Relaxed structures: Ba2YInSe5

In Ba2YInSe5, every Ba atom was replaced by Ca, Sr or Pb. Each began in the structure of Ba2YInSe5, and the atoms and the lattice relaxed within its symmetry.

Ba2YInSe5 (Cmc21), relaxed in PBEsol (VASP):
{"group": "Cmc2_1", "cell": {"a": 4.244, "b": 18.615, "c": 13.158}, "sites": [["Ba", "4a", 0, 0.1175, 0.1822], ["Ba", "4a", 0, 0.1327, 0.8131], ["In", "4a", 0, 0.4493, 0.9385], ["Se", "4a", 0, 0.0504, 0.5549], ["Se", "4a", 0, 0.2912, 0.1573], ["Se", "4a", 0, 0.3126, 0.867], ["Se", "4a", 0, 0.3579, 0.5002], ["Se", "4a", 0, 0.4943, 0.2636], ["Y", "4a", 0, 0.2109, 0.5163]]}

Sr2YInSe5 (Cmc21), held on the lattice of Ba2YInSe5, relaxed in PBEsol (VASP):
{"group": "Cmc2_1", "cell": {"a": 4.244, "b": 18.615, "c": 13.158}, "sites": [["In", "4a", 0, 0.4472, 0.9379], ["Se", "4a", 0, 0.0512, 0.5555], ["Se", "4a", 0, 0.2882, 0.1643], ["Se", "4a", 0, 0.3112, 0.8679], ["Se", "4a", 0, 0.3603, 0.4983], ["Se", "4a", 0, 0.495, 0.2632], ["Sr", "4a", 0, 0.1154, 0.1737], ["Sr", "4a", 0, 0.1316, 0.8129], ["Y", "4a", 0, 0.212, 0.5193]]}
